Relaxed structures: SnGe3Se4

Shear strain was applied to SnGe3Se4 between [001] and [010]. The strain is the decrease of the right angle between them, in hundredths of a radian. Indices refer to the conventional cell of the ordered crystal (Cm). On the cubic axes of the simpler crystal in which Ge and Sn aren't told apart, [001] is of the type <110> and [010] is of the type <110>. Only the atoms relaxed in the strained cells.

SnGe3Se4 (Cm), +2.25% shear strain between [001] and [010], relaxed in PBEsol (GPAW):
8
Lattice="-0.1512 -3.9963 -5.688 -0.0613 3.9939 -5.688 4.0374 0.0454 -0.0017" pbc="T T T"
Se 3.692 -0.018 -8.688
Ge 1.866 -1.919 -8.512
Se 1.743 -2.104 -5.831
Se 1.789 2.083 -5.826
Sn 3.877 0.063 -5.731
Se 3.808 -0.013 -2.863
Ge 1.976 -1.903 -2.808
Ge 3.998 0.072 -0.043

SnGe3Se4 (Cm), +4.5% shear strain between [001] and [010], relaxed in PBEsol (GPAW):
8
Lattice="-0.1961 -3.9976 -5.688 -0.0164 3.9927 -5.688 4.0374 0.0909 -0.0017" pbc="T T T"
Se 3.685 -0.004 -8.684
Ge 1.842 -1.873 -8.523
Se 1.716 -2.098 -5.824
Se 1.808 2.088 -5.818
Ge 3.813 -3.861 -5.739
Sn 3.885 0.12 -5.734
Se 3.805 0.005 -2.856
Ge 1.954 -1.858 -2.812

SnGe3Se4 (Cm), +6.75% shear strain between [001] and [010], relaxed in PBEsol (GPAW):
8
Lattice="-0.241 -3.9988 -5.6879 0.0285 3.9914 -5.6881 4.0374 0.1363 -0.0017" pbc="T T T"
Se 3.672 0.02 -8.681
Ge 1.825 -1.838 -8.534
Se 1.686 -2.089 -5.817
Se 1.822 2.095 -5.811
Ge 3.784 -3.798 -5.743
Sn 3.897 0.176 -5.737
Se 3.794 0.032 -2.851
Ge 1.939 -1.823 -2.818
